Relaxed structures: B2NP

The amount of Ge in B2NP was varied, by putting it in place of one P atom in cells of 36 and 16 atoms. In each cell the atoms and the lattice relaxed.

Ge substituting for P in B2NP (P3m1), 11.1% Ge, relaxed in PBEsol (GPAW):
{"group": "R3m", "cell": {"a": 8.611, "c": 14.7}, "sites": [["B", "3a", 0, 0, 0.178], ["B", "3a", 0, 0, 0.5097], ["B", "3a", 0, 0, 0.8494], ["B", "9b", 0.2191, 0.4381, 0.3148], ["B", "9b", 0.2217, 0.4433, 0.6543], ["B", "9b", 0.2217, 0.4433, 0.9861], ["B", "18c", 0.0018, 0.3337, 0.5108], ["Ge", "3a", 0, 0, 0.7139], ["N", "9b", 0.2212, 0.4423, 0.5469], ["N", "9b", 0.2217, 0.4434, 0.2084], ["N", "9b", 0.2218, 0.4437, 0.8777], ["P", "3a", 0, 0, 0.0431], ["P", "3a", 0, 0, 0.3749], ["P", "18c", 0.0029, 0.3349, 0.3753]]}

Ge substituting for P in B2NP (P3m1), 25% Ge, relaxed in PBEsol (GPAW):
16
Lattice="-2.8571 -0.0018 -4.9596 2.8571 -0.0018 -4.9596 2.8571 -4.9733 -0.0019" pbc="T T T"
N 1.424 -4.133 -8.108
N 0 -1.673 -8.14
B 0 -0.006 -7.666
B 1.415 -2.493 -7.599
Ge 0 -0.022 -5.679
P 1.413 -2.49 -5.583
B 2.857 -1.668 -4.766
B 1.4 -4.117 -4.704
B 4.314 -4.117 -4.704
B 0 -1.706 -4.669
N 1.433 -4.131 -3.149
N 0 -1.671 -3.103
B 2.857 -4.954 -2.647
B 1.442 -2.491 -2.64
P 2.857 -4.969 -0.627
P 1.444 -2.489 -0.624
